Relaxed structures: Fe2NiAl3

In Fe2NiAl3, every Fe atom was replaced by Mn, Co or Ru. Each began in the structure of Fe2NiAl3, and the atoms and the lattice relaxed within its symmetry.

Fe2NiAl3 (P4/mmm), spin-polarized, relaxed in LDA (Quantum ESPRESSO):
{"group": "P4/mmm", "cell": {"a": 2.833, "c": 8.366}, "sites": [["Al", "1d", 0.5, 0.5, 0.5], ["Al", "2h", 0.5, 0.5, 0.1721], ["Fe", "2g", 0, 0, 0.3324], ["Ni", "1a", 0, 0, 0]]}

Fe2NiAl3 (P4/mmm), spin-polarized, relaxed in TM (VASP):
{"group": "P4/mmm", "cell": {"a": 2.861, "c": 8.433}, "sites": [["Al", "1d", 0.5, 0.5, 0.5], ["Al", "2h", 0.5, 0.5, 0.172], ["Fe", "2g", 0, 0, 0.3325], ["Ni", "1a", 0, 0, 0]]}

Mn2NiAl3 (P4/mmm), spin-polarized, relaxed in LDA (Quantum ESPRESSO):
{"group": "P4/mmm", "cell": {"a": 2.751, "c": 9.422}, "sites": [["Al", "1d", 0.5, 0.5, 0.5], ["Al", "2h", 0.5, 0.5, 0.1587], ["Mn", "2g", 0, 0, 0.3292], ["Ni", "1a", 0, 0, 0]]}

Co2NiAl3 (P4/mmm), relaxed in r2SCAN (VASP):
{"group": "P4/mmm", "cell": {"a": 2.828, "c": 8.558}, "sites": [["Al", "1d", 0.5, 0.5, 0.5], ["Al", "2h", 0.5, 0.5, 0.169], ["Co", "2g", 0, 0, 0.3335], ["Ni", "1a", 0, 0, 0]]}

Ru2NiAl3 (P4/mmm), relaxed in r2SCAN (VASP):
{"group": "P4/mmm", "cell": {"a": 2.976, "c": 8.69}, "sites": [["Al", "1d", 0.5, 0.5, 0.5], ["Al", "2h", 0.5, 0.5, 0.164], ["Ni", "1a", 0, 0, 0], ["Ru", "2g", 0, 0, 0.3258]]}

Ru2NiAl3 (P4/mmm), held on the lattice of Fe2NiAl3, relaxed in r2SCAN (VASP):
{"group": "P4/mmm", "cell": {"a": 2.869, "c": 8.429}, "sites": [["Al", "1d", 0.5, 0.5, 0.5], ["Al", "2h", 0.5, 0.5, 0.1604], ["Ni", "1a", 0, 0, 0], ["Ru", "2g", 0, 0, 0.3256]]}

Ru2NiAl3 (P4/mmm), held on the lattice of Fe2NiAl3, relaxed in PBEsol (VASP):
{"group": "P4/mmm", "cell": {"a": 2.863, "c": 8.452}, "sites": [["Al", "1d", 0.5, 0.5, 0.5], ["Al", "2h", 0.5, 0.5, 0.1603], ["Ni", "1a", 0, 0, 0], ["Ru", "2g", 0, 0, 0.3258]]}
